Orthorhombic In4BSb5 from first principles

In4BSb5 was modelled from Al4BSb5 (Imm2; itself made from GaAl4Sb5 by substitution) by replacing Al by In.

Structure relaxed by r2SCAN in a DFT program. Relaxed separately: PBEsol and the machine-learned potential PET-OMAD-S.

Computing times, on virtual CPUs of a shared AMD EPYC server
Method | k-points | One run
r2SCAN | 8×8×8 | 3 min on 2 CPUs
PBEsol | 8×8×8 | 3.9 min on 1 CPU
HSE06 | 8×8×8 | 1.9 min on 16 CPUs
PET-OMAD-S | n/a | under 1 s on 1 CPU
One run is the wall time to compute the 10-atom cell from scratch, at fixed geometry with those k-points, plus any analysis of its bands, orbitals and charges, which differs between methods.

The hardness isn't simulated, but is estimated as 0.151 times the shear modulus, by Teter's empirical rule. In tests on known covalent crystals, that was typically within 20% of the measured hardness, and at times 50% off. It leaves out the hardening of real samples by alloying, dopants and other defects. The density of states is a broadened average over interpolated bands, and can be 20% or more from the value at the Fermi level itself.

Property | r2SCAN | PBEsol | PET-OMAD-S
Formation energy (eV/atom) | −0.019 | 0.115 | 0.108
Volume per atom (Å³) | 31.24 | 30.58 | 30.48
Bulk modulus (GPa) | n/a | 48 | 47
Vickers hardness estimate (GPa) | n/a | 3.6 | 3.2
Density of states at E_F (states/eV per atom) | 0.03 | 0.06 | n/a
Shear modulus (GPa) | n/a | 24 | 21
Debye temperature from elasticity (K) | n/a | 215 | 203
Highest phonon at Γ (cm⁻¹) | n/a | 524 | 518

It has no band gap in r2SCAN.

At 0 K, PBEsol finds no imaginary vibration at the zone centre.

Orthorhombic, Imm2 (No. 44), with a = 4.425 Å, b = 22.317 Å, c = 6.327 Å
B 2a (0, 0, 0.020)
In 4d (0, 0.4100, 0.006), 4d (0, 0.1918, 0.993)
Sb 2b (0, 1/2, 0.325), 4d (0, 0.0836, 0.230), 4d (0, 0.3000, 0.225)